Relaxed structures: GaAlP2

In GaAlP2, a fraction x of the P atoms was replaced by As. Every composition used one cell of 8 atoms with 4 of these sites, and the atoms and the lattice relaxed.

Ga2Al2AsP3 (Fmm2), relaxed in PBEsol (VASP):
{"group": "Fmm2", "cell": {"a": 7.79, "b": 7.793, "c": 11.007}, "sites": [["Al", "8d", 0.2436, 0, 0.9977], ["As", "4a", 0, 0, 0.6248], ["Ga", "8c", 0, 0.2441, 0.2522], ["P", "4a", 0, 0, 0.1256], ["P", "8b", 0.25, 0.25, 0.3749]]}

GaAlAsP (I212121), relaxed in PBEsol (VASP):
{"group": "I2_12_12_1", "cell": {"a": 5.564, "b": 5.564, "c": 11.11}, "sites": [["Al", "4a", 0.237, 0, 0.25], ["As", "4c", 0, 0.25, 0.8747], ["Ga", "4b", 0.25, 0.4881, 0.5], ["P", "4c", 0, 0.25, 0.3755]]}

Ga2Al2As3P (Fmm2), relaxed in PBEsol (VASP):
{"group": "Fmm2", "cell": {"a": 7.945, "b": 7.947, "c": 11.224}, "sites": [["Al", "8c", 0, 0.2434, 0.4977], ["As", "4a", 0, 0, 0.8755], ["As", "8b", 0.25, 0.25, 0.125], ["Ga", "8d", 0.244, 0, 0.2522], ["P", "4a", 0, 0, 0.3746]]}
